Relaxed structures: Zn2SnGeP4

The Ge and Sn atoms of Zn2SnGeP4 were arranged in different patterns on the sites that they share. All patterns used one cell of 24 atoms with 6 of these sites, and the atoms and the lattice relaxed.

Zn2SnGeP4 (C2), I-4 order, relaxed in HSE06 (VASP):
{"group": "C2", "cell": {"a": 7.871, "b": 11.042, "c": 5.566, "beta": 134.97}, "sites": [["Ge", "2b", 0, 0.75, 0.5], ["P", "4c", 0.2352, 0.8696, 0.4807], ["P", "4c", 0.2455, 0.1305, 0.0103], ["Sn", "2a", 0, 0.5, 0], ["Zn", "2a", 0, 0, 0], ["Zn", "2b", 0, 0.25, 0.5]]}

Zn2SnGeP4 (C2), I-4 order, relaxed in PBEsol (VASP):
{"group": "C2", "cell": {"a": 7.81, "b": 11.005, "c": 5.523, "beta": 134.99}, "sites": [["Ge", "2b", 0, 0.25, 0.5], ["P", "4c", 0.2351, 0.1306, 0.9957], ["P", "4c", 0.2394, 0.8694, 0.4745], ["Sn", "2a", 0, 0.5, 0], ["Zn", "2a", 0, 0, 0], ["Zn", "2b", 0, 0.75, 0.5]]}

Zn2SnGeP4 (C2), I-4 order, relaxed in r2SCAN (VASP):
{"group": "C2", "cell": {"a": 7.843, "b": 11.034, "c": 5.545, "beta": 134.99}, "sites": [["Ge", "2b", 0, 0.2499, 0.5], ["P", "4c", 0.2351, 0.1305, 0.9933], ["P", "4c", 0.2418, 0.8695, 0.4767], ["Sn", "2a", 0, 0.4999, 0], ["Zn", "2a", 0, 0.0001, 0], ["Zn", "2b", 0, 0.7501, 0.5]]}

Zn2SnGeP4 (P1), relaxed in HSE06 (VASP):
24
Lattice="-2.7841 2.7833 5.5212 2.7809 -2.7801 5.518 11.1376 5.5709 -0.0015" pbc="T T T"
P 1.269 1.412 1.382
P 9.734 4.204 1.36
Zn 2.73 0.026 2.683
Sn 5.595 2.909 2.689
Zn 8.376 5.686 2.706
P 4.058 1.469 4.03
P -1.403 1.577 4.024
P 12.511 4.147 4.011
P 7.021 4.36 4.151
Sn 5.514 0.049 5.448
Zn 8.385 2.898 5.447
Sn 0.009 0.096 5.457
Zn 13.859 2.825 5.468
Zn 2.813 2.89 5.454
Ge 5.612 5.674 5.472
P 6.952 1.578 6.791
P 4.271 4.263 6.763
P 1.486 1.521 6.896
P 9.685 4.245 6.906
Ge 2.792 0.098 8.22
Zn 5.597 2.895 8.223
Ge 8.319 5.602 8.227
P 4.21 1.42 9.526
P 7.004 4.255 9.634

Zn2SnGeP4 (P1), relaxed in PBEsol (VASP):
24
Lattice="-2.7626 2.7627 5.5026 2.7602 -2.76 5.5 11.0468 5.524 -0.0011" pbc="T T T"
P 1.253 1.366 1.379
P 9.653 4.198 1.356
Zn 2.705 0.021 2.673
Sn 5.549 2.882 2.679
Zn 8.311 5.639 2.694
P 3.988 1.454 4.018
P -1.424 1.568 4.01
P 12.441 4.105 3.997
P 6.997 4.326 4.138
Sn 5.47 0.044 5.43
Sn 0.012 0.098 5.438
Zn 2.791 2.87 5.438
Zn 8.321 2.873 5.425
Zn 13.744 2.795 5.451
Ge 5.563 5.628 5.453
P 4.239 4.195 6.741
P 6.896 1.598 6.768
P 1.477 1.545 6.876
P 9.607 4.177 6.885
Ge 2.772 0.098 8.193
Zn 5.552 2.873 8.2
Ge 8.249 5.555 8.198
P 4.213 1.408 9.495
P 6.915 4.219 9.603

Zn2SnGeP4 (P1), relaxed in r2SCAN (VASP):
24
Lattice="-2.7744 2.7736 5.5177 2.7709 -2.7712 5.5147 11.0921 5.5464 -0.0023" pbc="T T T"
P 1.255 1.388 1.38
P 9.694 4.203 1.358
Zn 2.71 0.029 2.681
Sn 5.575 2.894 2.687
Zn 8.344 5.661 2.705
P 4.021 1.46 4.029
P -1.418 1.575 4.022
P 12.477 4.127 4.007
P 7.014 4.342 4.151
Sn 5.494 0.044 5.444
Zn 2.803 2.876 5.449
Zn 8.354 2.881 5.443
Sn 0.009 0.099 5.456
Zn 13.796 2.808 5.461
Ge 5.588 5.65 5.467
P 6.927 1.587 6.787
P 4.256 4.225 6.757
P 1.479 1.54 6.896
P 9.646 4.205 6.904
Ge 2.779 0.1 8.215
Zn 5.576 2.88 8.215
Ge 8.284 5.577 8.221
P 4.216 1.412 9.519
P 6.956 4.236 9.626

Zn2SnGeP4 (C2), C2 order, relaxed in PBEsol (VASP):
{"group": "C2", "cell": {"a": 7.813, "b": 10.991, "c": 12.364, "beta": 108.41}, "sites": [["Ge", "2a", 0, 0.4987, 0], ["Ge", "4c", 0.166, 0.7496, 0.8357], ["P", "4c", 0.0726, 0.6327, 0.6686], ["P", "4c", 0.078, 0.8687, 0.1574], ["P", "4c", 0.0827, 0.3723, 0.1615], ["P", "4c", 0.1022, 0.1293, 0.6795], ["P", "4c", 0.2447, 0.8806, 0.5122], ["P", "4c", 0.2473, 0.6208, 0.9955], ["Sn", "2b", 0, 0.2518, 0.5], ["Sn", "4c", 0.1647, 0.0011, 0.3313], ["Zn", "2a", 0, 0.0001, 0], ["Zn", "2b", 0, 0.7514, 0.5], ["Zn", "4c", 0.1604, 0.501, 0.3226], ["Zn", "4c", 0.1708, 0.2504, 0.8441]]}

Zn2SnGeP4 (C2), C2 order, relaxed in r2SCAN (VASP):
{"group": "C2", "cell": {"a": 7.844, "b": 11.018, "c": 12.413, "beta": 108.41}, "sites": [["Ge", "2a", 0, 0.4986, 0], ["Ge", "4c", 0.1658, 0.7495, 0.8359], ["P", "4c", 0.0742, 0.6327, 0.6696], ["P", "4c", 0.0773, 0.8686, 0.158], ["P", "4c", 0.0837, 0.3724, 0.1609], ["P", "4c", 0.1003, 0.1292, 0.6787], ["P", "4c", 0.2455, 0.8806, 0.5112], ["P", "4c", 0.246, 0.6208, 0.9949], ["Sn", "2b", 0, 0.2518, 0.5], ["Sn", "4c", 0.1646, 0.001, 0.331], ["Zn", "2a", 0, 0, 0], ["Zn", "2b", 0, 0.7517, 0.5], ["Zn", "4c", 0.161, 0.5013, 0.3228], ["Zn", "4c", 0.1707, 0.2503, 0.8439]]}
